Relaxed structures: Al2BP2As

In Al2BP2As, one B atom in 5 was replaced by Si, Zn or Ge. All runs used one cell of 30 atoms, in which the atoms and the lattice relaxed.

Al2BP2As (I-4m2), relaxed in PBEsol+D3 (GPAW):
{"group": "I-4m2", "cell": {"a": 3.621, "c": 16.257}, "sites": [["Al", "4e", 0, 0, 0.3446], ["As", "2c", 0, 0.5, 0.25], ["B", "2a", 0, 0, 0], ["P", "4f", 0, 0.5, 0.565]]}

Al2BP2As (I-4m2), relaxed in LAK (VASP):
{"group": "I-4m2", "cell": {"a": 3.682, "c": 16.323}, "sites": [["Al", "4e", 0, 0, 0.3441], ["As", "2c", 0, 0.5, 0.25], ["B", "2a", 0, 0, 0], ["P", "4f", 0, 0.5, 0.5667]]}

Si substituting for B in Al2BP2As (I-4m2), 1 in 5, relaxed in PBEsol (VASP):
{"group": "I-4", "cell": {"a": 8.285, "c": 16.094}, "sites": [["Al", "4e", 0, 0, 0.3453], ["Al", "8g", 0.1023, 0.6956, 0.1558], ["Al", "8g", 0.104, 0.6976, 0.8446], ["As", "2d", 0, 0.5, 0.75], ["As", "8g", 0.097, 0.1979, 0.2485], ["B", "8g", 0.0862, 0.7034, 0.4993], ["P", "4f", 0, 0.5, 0.0646], ["P", "8g", 0.1061, 0.1951, 0.5643], ["P", "8g", 0.1121, 0.2256, 0.9312], ["Si", "2a", 0, 0, 0]]}

Si substituting for B in Al2BP2As (I-4m2), 1 in 5, relaxed in PBEsol+D3 (GPAW):
{"group": "I-4", "cell": {"a": 8.248, "c": 16.057}, "sites": [["Al", "4e", 0, 0, 0.3453], ["Al", "8g", 0.1025, 0.6958, 0.1559], ["Al", "8g", 0.1043, 0.6978, 0.8445], ["As", "2d", 0, 0.5, 0.75], ["As", "8g", 0.0966, 0.198, 0.2485], ["B", "8g", 0.0863, 0.7033, 0.4995], ["P", "4f", 0, 0.5, 0.0647], ["P", "8g", 0.1063, 0.1951, 0.5644], ["P", "8g", 0.1118, 0.2258, 0.931], ["Si", "2a", 0, 0, 0]]}

Si substituting for B in Al2BP2As (I-4m2), 1 in 5, relaxed in LDA (CP2K):
{"group": "I-4", "cell": {"a": 8.229, "c": 15.942}, "sites": [["Al", "4e", 0, 0, 0.345], ["Al", "8g", 0.1023, 0.6958, 0.1561], ["Al", "8g", 0.1042, 0.6977, 0.8443], ["As", "2d", 0, 0.5, 0.75], ["As", "8g", 0.0969, 0.1982, 0.2486], ["B", "8g", 0.0873, 0.7032, 0.4996], ["P", "4f", 0, 0.5, 0.0652], ["P", "8g", 0.1058, 0.1953, 0.5649], ["P", "8g", 0.1115, 0.2251, 0.9304], ["Si", "2a", 0, 0, 0]]}

Zn substituting for B in Al2BP2As (I-4m2), 1 in 5, relaxed in PBEsol (VASP):
{"group": "I-4", "cell": {"a": 8.263, "c": 16.224}, "sites": [["Al", "4e", 0, 0, 0.3441], ["Al", "8g", 0.1013, 0.6966, 0.8457], ["Al", "8g", 0.1098, 0.6951, 0.1554], ["As", "2d", 0, 0.5, 0.75], ["As", "8g", 0.0935, 0.1968, 0.2454], ["B", "8g", 0.0835, 0.7037, 0.5007], ["P", "4f", 0, 0.5, 0.0651], ["P", "8g", 0.109, 0.1931, 0.5645], ["P", "8g", 0.1163, 0.2347, 0.9302], ["Zn", "2a", 0, 0, 0]]}

Zn substituting for B in Al2BP2As (I-4m2), 1 in 5, relaxed in PBEsol+D3 (GPAW):
{"group": "I-4", "cell": {"a": 8.213, "c": 16.213}, "sites": [["Al", "4e", 0, 0, 0.3443], ["Al", "8g", 0.1013, 0.6967, 0.8457], ["Al", "8g", 0.1103, 0.6949, 0.1553], ["As", "2d", 0, 0.5, 0.75], ["As", "8g", 0.093, 0.1966, 0.2453], ["B", "8g", 0.0832, 0.7034, 0.5005], ["P", "4f", 0, 0.5, 0.0651], ["P", "8g", 0.1093, 0.1931, 0.5644], ["P", "8g", 0.1161, 0.2344, 0.9304], ["Zn", "2a", 0, 0, 0]]}

Zn substituting for B in Al2BP2As (I-4m2), 1 in 5, relaxed in LDA (CP2K):
{"group": "I-4", "cell": {"a": 8.206, "c": 16.064}, "sites": [["Al", "4e", 0, 0, 0.3439], ["Al", "8g", 0.1011, 0.6967, 0.8454], ["Al", "8g", 0.1095, 0.6954, 0.1557], ["As", "2d", 0, 0.5, 0.75], ["As", "8g", 0.0937, 0.1968, 0.2455], ["B", "8g", 0.0843, 0.7036, 0.5007], ["P", "4f", 0, 0.5, 0.0656], ["P", "8g", 0.1086, 0.1934, 0.565], ["P", "8g", 0.1158, 0.2336, 0.93], ["Zn", "2a", 0, 0, 0]]}

Ge substituting for B in Al2BP2As (I-4m2), 1 in 5, spin-polarized, relaxed in PBEsol (VASP):
{"group": "I-4", "cell": {"a": 8.309, "c": 16.135}, "sites": [["Al", "4e", 0, 0, 0.3447], ["Al", "8g", 0.1048, 0.6957, 0.8445], ["Al", "8g", 0.1069, 0.6927, 0.1566], ["As", "2d", 0, 0.5, 0.75], ["As", "8g", 0.0938, 0.1964, 0.2463], ["B", "8g", 0.0833, 0.7037, 0.5001], ["Ge", "2a", 0, 0, 0], ["P", "4f", 0, 0.5, 0.0646], ["P", "8g", 0.1085, 0.1933, 0.5643], ["P", "8g", 0.1175, 0.2374, 0.9273]]}

Ge substituting for B in Al2BP2As (I-4m2), 1 in 5, spin-polarized, relaxed in PBEsol+D3 (GPAW):
{"group": "I-4", "cell": {"a": 8.27, "c": 16.103}, "sites": [["Al", "4e", 0, 0, 0.3447], ["Al", "8g", 0.1051, 0.6958, 0.8444], ["Al", "8g", 0.1071, 0.6925, 0.1566], ["As", "2d", 0, 0.5, 0.75], ["As", "8g", 0.0935, 0.1962, 0.2462], ["B", "8g", 0.0831, 0.7035, 0.4999], ["Ge", "2a", 0, 0, 0], ["P", "4f", 0, 0.5, 0.0646], ["P", "8g", 0.1086, 0.1933, 0.5642], ["P", "8g", 0.1172, 0.2371, 0.9274]]}

Ge substituting for B in Al2BP2As (I-4m2), 1 in 5, spin-polarized, relaxed in LAK (VASP) (doubtful):
{"group": "I-4", "cell": {"a": 8.409, "c": 16.253}, "sites": [["Al", "4e", 0, 0, 0.3434], ["Al", "8g", 0.1035, 0.6949, 0.8439], ["Al", "8g", 0.1079, 0.693, 0.1572], ["As", "2d", 0, 0.5, 0.75], ["As", "8g", 0.094, 0.1967, 0.2458], ["B", "8g", 0.0847, 0.7044, 0.5009], ["Ge", "2a", 0, 0, 0], ["P", "4f", 0, 0.5, 0.0664], ["P", "8g", 0.1076, 0.1936, 0.5661], ["P", "8g", 0.1184, 0.2387, 0.9252]]}

Ge substituting for B in Al2BP2As (I-4m2), 1 in 5, spin-polarized, relaxed in LDA (CP2K):
{"group": "I-4", "cell": {"a": 8.25, "c": 15.988}, "sites": [["Al", "4e", 0, 0, 0.3445], ["Al", "8g", 0.1048, 0.6957, 0.8441], ["Al", "8g", 0.1066, 0.6929, 0.1569], ["As", "2d", 0, 0.5, 0.75], ["As", "8g", 0.094, 0.1964, 0.2464], ["B", "8g", 0.0843, 0.7035, 0.5001], ["Ge", "2a", 0, 0, 0], ["P", "4f", 0, 0.5, 0.0651], ["P", "8g", 0.1079, 0.1938, 0.5647], ["P", "8g", 0.1167, 0.2359, 0.927]]}
